Y2Rh4Ga3BC2 (Amm2)

This crystal was modelled from YRh2B2C (I4/mmm) by replacing 75% of the B by Ga in an ordered pattern.

We optimised the atoms and lattice with plane-wave r2SCAN, keeping the symmetry. For comparison we relaxed it with PBEsol and the machine-learned potential PET-MAD-S 1.6.

Computing times, on virtual CPUs of a shared AMD EPYC server
Method | k-points | One run
r2SCAN | 6×6×6 | 1.8 min on 1 CPU
PBEsol | 6×6×6 | 92 s on 1 CPU
PET-MAD-S 1.6 | n/a | under 1 s on 1 CPU
One run is the wall time to compute the 12-atom cell from scratch, at fixed geometry with those k-points, plus any analysis of its bands, orbitals and charges, which differs between methods.

The cell's proportions changed by 23% as it relaxed. The formation energy's elemental references include diamond-cubic C. The density of states is a broadened average over interpolated bands, and can be 20% or more from the value at the Fermi level itself.

The crystal is orthorhombic (Amm2). Its primitive cell in extended XYZ format, in Å:
12
Lattice="3.8364 3.8364 0 3.8894 -3.8894 0 -1.9182 -1.9182 -6.3678" pbc="T T T"
B 1.918 1.918 -1.751
Ga 1.945 -1.945 -1.803
Ga 3.863 -0.026 -4.452
Ga 0 0 -4.64
C 1.918 1.918 -0.217
C 3.863 -0.026 -6.304
Y 0 0 -0.332
Y 3.863 -0.026 -0.315
Rh 1.904 0.092 -3.006
Rh 5.822 -0.145 -3.006
Rh 3.744 1.933 -3.006
Rh 3.982 -1.985 -3.006

At 0 K, r2SCAN finds it unstable, with imaginary vibration at the zone centre (down to 138i cm⁻¹).

Property | Method and value
Formation energy (eV/atom) | r2SCAN gives −0.378, PBEsol gives −0.271, PET-MAD-S 1.6 gives −0.357
Volume per atom (Å³) | r2SCAN gives 15.84, PBEsol gives 15.58, PET-MAD-S 1.6 gives 15.81
Density of states within 0.4 eV of E_F (states/eV per atom) | r2SCAN gives 0.45, PBEsol gives 0.50

It has no band gap in r2SCAN.